Relaxed structures: MgZnSiO4

Biaxial strain was applied to MgZnSiO4 in the (001) plane. Positive strain is tensile. Indices refer to the conventional cell of the ordered crystal (Imma). The atoms and the rest of the lattice relaxed, so that the only stress is the imposed one.

MgZnSiO4 (Imma), -1.6% biaxial strain in the (001) plane, relaxed in PBEsol (VASP):
{"group": "Imma", "cell": {"a": 5.539, "b": 5.667, "c": 8.668}, "sites": [["Mg", "4e", 0, 0.25, 0.1086], ["O", "8h", 0, 0.0323, 0.7501], ["O", "8i", 0.2486, 0.25, 0.5468], ["Si", "4d", 0.25, 0.25, 0.75], ["Zn", "4b", 0, 0, 0.5]]}

MgZnSiO4 (Imma), -0.8% biaxial strain in the (001) plane, relaxed in PBEsol (VASP):
{"group": "Imma", "cell": {"a": 5.584, "b": 5.713, "c": 8.593}, "sites": [["Mg", "4e", 0, 0.25, 0.109], ["O", "8h", 0, 0.0338, 0.7509], ["O", "8i", 0.2471, 0.25, 0.5455], ["Si", "4d", 0.25, 0.25, 0.75], ["Zn", "4b", 0, 0, 0.5]]}

MgZnSiO4 (Imma), +0.8% biaxial strain in the (001) plane, relaxed in PBEsol (VASP):
{"group": "Imma", "cell": {"a": 5.674, "b": 5.805, "c": 8.443}, "sites": [["Mg", "4e", 0, 0.25, 0.1098], ["O", "8h", 0, 0.0367, 0.7525], ["O", "8i", 0.2441, 0.25, 0.5428], ["Si", "4d", 0.25, 0.25, 0.75], ["Zn", "4b", 0, 0, 0.5]]}

MgZnSiO4 (Imma), +1.6% biaxial strain in the (001) plane, relaxed in PBEsol (VASP):
{"group": "Imma", "cell": {"a": 5.719, "b": 5.851, "c": 8.368}, "sites": [["Mg", "4e", 0, 0.25, 0.1101], ["O", "8h", 0, 0.0381, 0.7534], ["O", "8i", 0.2426, 0.25, 0.5414], ["Si", "4d", 0.25, 0.25, 0.75], ["Zn", "4b", 0, 0, 0.5]]}

MgZnSiO4 (Imma), +1.6% biaxial strain in the (001) plane, other dimensions held, relaxed in PBEsol (VASP):
{"group": "Imma", "cell": {"a": 5.719, "b": 5.851, "c": 8.518}, "sites": [["Mg", "4e", 0, 0.25, 0.1083], ["O", "8h", 0, 0.0376, 0.7528], ["O", "8i", 0.2432, 0.25, 0.5436], ["Si", "4d", 0.25, 0.25, 0.75], ["Zn", "4b", 0, 0, 0.5]]}
